Relaxed structures: Ga2Al4N3As3

A uniaxial stress strained Ga2Al4N3As3 along [010]. Positive strain is tensile. Indices refer to the conventional cell of the ordered crystal (Cm). The atoms and the rest of the lattice relaxed, so that the only stress is the imposed one.

Ga2Al4N3As3 (Cm), -2% uniaxial strain along [010], relaxed in r2SCAN (VASP):
{"group": "Cm", "cell": {"a": 18.731, "b": 3.463, "c": 6.219, "beta": 109.28}, "sites": [["Al", "2a", 0.1928, 0, 0.8595], ["Al", "2a", 0.3194, 0.5, 0.1575], ["Al", "2a", 0.3332, 0, 0.6618], ["Al", "2a", 0.4824, 0.5, 0.9354], ["As", "2a", 0.123, 0, 0.1074], ["As", "2a", 0.1285, 0.5, 0.6333], ["As", "2a", 0.4516, 0.5, 0.2798], ["Ga", "2a", 0.1849, 0.5, 0.3537], ["Ga", "2a", 0.493, 0, 0.5389], ["N", "2a", 0.2975, 0, 0.9666], ["N", "2a", 0.2991, 0.5, 0.4723], ["N", "2a", 0.4447, 0, 0.7837]]}

Ga2Al4N3As3 (Cm), -2% uniaxial strain along [010], relaxed in PBEsol (VASP):
{"group": "Cm", "cell": {"a": 18.826, "b": 3.457, "c": 6.177, "beta": 109.15}, "sites": [["Al", "2a", 0.0189, 0, 0.0687], ["Al", "2a", 0.1672, 0.5, 0.3347], ["Al", "2a", 0.1805, 0, 0.8421], ["Al", "2a", 0.3057, 0.5, 0.1391], ["As", "2a", 0.0482, 0, 0.7199], ["As", "2a", 0.3724, 0, 0.3683], ["As", "2a", 0.3782, 0.5, 0.8942], ["Ga", "2a", 0.0075, 0.5, 0.458], ["Ga", "2a", 0.3132, 0, 0.6459], ["N", "2a", 0.0562, 0.5, 0.2162], ["N", "2a", 0.2007, 0, 0.5276], ["N", "2a", 0.2012, 0.5, 0.0353]]}

Ga2Al4N3As3 (Cm), -1% uniaxial strain along [010], relaxed in r2SCAN (VASP):
{"group": "Cm", "cell": {"a": 18.698, "b": 3.498, "c": 6.195, "beta": 109.24}, "sites": [["Al", "2a", 0.0177, 0, 0.9698], ["Al", "2a", 0.1669, 0.5, 0.9974], ["Al", "2a", 0.1807, 0, 0.5193], ["Al", "2a", 0.3072, 0.5, 0.4732], ["As", "2a", 0.0483, 0, 0.3769], ["As", "2a", 0.3713, 0, 0.3771], ["As", "2a", 0.377, 0.5, 0.862], ["Ga", "2a", 0.0072, 0.5, 0.5525], ["Ga", "2a", 0.3152, 0, 0.9835], ["N", "2a", 0.0552, 0.5, 0.8944], ["N", "2a", 0.201, 0, 0.874], ["N", "2a", 0.2023, 0.5, 0.3699]]}

Ga2Al4N3As3 (Cm), -1% uniaxial strain along [010], relaxed in PBEsol (VASP):
{"group": "Cm", "cell": {"a": 18.759, "b": 3.492, "c": 6.148, "beta": 108.86}, "sites": [["Al", "2a", 0.0189, 0, 0.9676], ["Al", "2a", 0.1672, 0.5, 0.0005], ["Al", "2a", 0.1806, 0, 0.5193], ["Al", "2a", 0.3058, 0.5, 0.4718], ["As", "2a", 0.0481, 0, 0.3764], ["As", "2a", 0.3721, 0, 0.3782], ["As", "2a", 0.3781, 0.5, 0.8636], ["Ga", "2a", 0.0077, 0.5, 0.5559], ["Ga", "2a", 0.3135, 0, 0.9806], ["N", "2a", 0.056, 0.5, 0.8959], ["N", "2a", 0.2008, 0, 0.8736], ["N", "2a", 0.2011, 0.5, 0.3665]]}

Ga2Al4N3As3 (Cm), +1% uniaxial strain along [010], relaxed in r2SCAN (VASP):
{"group": "Cm", "cell": {"a": 18.566, "b": 3.569, "c": 6.142, "beta": 108.66}, "sites": [["Al", "2a", 0.0177, 0, 0.9681], ["Al", "2a", 0.1668, 0.5, 0.0005], ["Al", "2a", 0.181, 0, 0.5206], ["Al", "2a", 0.3075, 0.5, 0.4718], ["As", "2a", 0.0481, 0, 0.3774], ["As", "2a", 0.3708, 0, 0.3792], ["As", "2a", 0.3768, 0.5, 0.8636], ["Ga", "2a", 0.0073, 0.5, 0.5512], ["Ga", "2a", 0.3158, 0, 0.9826], ["N", "2a", 0.055, 0.5, 0.8943], ["N", "2a", 0.2012, 0, 0.8734], ["N", "2a", 0.2021, 0.5, 0.3673]]}

Ga2Al4N3As3 (Cm), +1% uniaxial strain along [010], relaxed in PBEsol (VASP):
{"group": "Cm", "cell": {"a": 18.622, "b": 3.563, "c": 6.105, "beta": 108.3}, "sites": [["Al", "2a", 0.019, 0, 0.9655], ["Al", "2a", 0.1671, 0.5, 0.0021], ["Al", "2a", 0.1809, 0, 0.52], ["Al", "2a", 0.306, 0.5, 0.4709], ["As", "2a", 0.0478, 0, 0.3766], ["As", "2a", 0.3716, 0, 0.3805], ["As", "2a", 0.3779, 0.5, 0.8649], ["Ga", "2a", 0.0079, 0.5, 0.5546], ["Ga", "2a", 0.3141, 0, 0.9807], ["N", "2a", 0.0557, 0.5, 0.8956], ["N", "2a", 0.2009, 0.5, 0.3654], ["N", "2a", 0.2009, 0, 0.8733]]}

Ga2Al4N3As3 (Cm), +2% uniaxial strain along [010], relaxed in r2SCAN (VASP):
{"group": "Cm", "cell": {"a": 18.5, "b": 3.604, "c": 6.117, "beta": 108.35}, "sites": [["Al", "2a", 0.0177, 0, 0.9674], ["Al", "2a", 0.1668, 0.5, 0.0019], ["Al", "2a", 0.1811, 0, 0.5213], ["Al", "2a", 0.3075, 0.5, 0.471], ["As", "2a", 0.048, 0, 0.3777], ["As", "2a", 0.3705, 0, 0.3801], ["As", "2a", 0.3767, 0.5, 0.8642], ["Ga", "2a", 0.0074, 0.5, 0.5509], ["Ga", "2a", 0.3161, 0, 0.982], ["N", "2a", 0.0549, 0.5, 0.8943], ["N", "2a", 0.2013, 0, 0.873], ["N", "2a", 0.202, 0.5, 0.3662]]}

Ga2Al4N3As3 (Cm), +2% uniaxial strain along [010], relaxed in PBEsol (VASP):
{"group": "Cm", "cell": {"a": 18.549, "b": 3.598, "c": 6.081, "beta": 107.97}, "sites": [["Al", "2a", 0.0191, 0, 0.9645], ["Al", "2a", 0.1671, 0.5, 0.0029], ["Al", "2a", 0.181, 0, 0.5204], ["Al", "2a", 0.3061, 0.5, 0.4704], ["As", "2a", 0.0477, 0, 0.3767], ["As", "2a", 0.3713, 0, 0.3817], ["As", "2a", 0.3778, 0.5, 0.8657], ["Ga", "2a", 0.008, 0.5, 0.5541], ["Ga", "2a", 0.3145, 0, 0.9805], ["N", "2a", 0.0556, 0.5, 0.8955], ["N", "2a", 0.2008, 0.5, 0.3648], ["N", "2a", 0.2011, 0, 0.873]]}

Ga2Al4N3As3 (Cm), +2% uniaxial strain along [010], other dimensions held, relaxed in r2SCAN (VASP):
{"group": "Cm", "cell": {"a": 18.633, "b": 3.604, "c": 6.167, "beta": 108.95}, "sites": [["Al", "2a", 0.0174, 0, 0.967], ["Al", "2a", 0.1667, 0.5, 0.0009], ["Al", "2a", 0.1812, 0, 0.5214], ["Al", "2a", 0.3077, 0.5, 0.472], ["As", "2a", 0.0482, 0, 0.3769], ["As", "2a", 0.3706, 0, 0.3811], ["As", "2a", 0.3763, 0.5, 0.865], ["Ga", "2a", 0.0076, 0.5, 0.5493], ["Ga", "2a", 0.3161, 0, 0.9838], ["N", "2a", 0.0548, 0.5, 0.8928], ["N", "2a", 0.2014, 0, 0.8733], ["N", "2a", 0.2023, 0.5, 0.3667]]}

Ga2Al4N3As3 (Cm), +2% uniaxial strain along [010], other dimensions held, relaxed in PBEsol (VASP):
{"group": "Cm", "cell": {"a": 18.691, "b": 3.598, "c": 6.125, "beta": 108.57}, "sites": [["Al", "2a", 0.0188, 0, 0.9642], ["Al", "2a", 0.167, 0.5, 0.0022], ["Al", "2a", 0.181, 0, 0.5205], ["Al", "2a", 0.3062, 0.5, 0.4712], ["As", "2a", 0.0478, 0, 0.3763], ["As", "2a", 0.3713, 0, 0.3825], ["As", "2a", 0.3774, 0.5, 0.8665], ["Ga", "2a", 0.0081, 0.5, 0.5527], ["Ga", "2a", 0.3145, 0, 0.9817], ["N", "2a", 0.0556, 0.5, 0.8942], ["N", "2a", 0.2011, 0.5, 0.3649], ["N", "2a", 0.2012, 0, 0.8731]]}
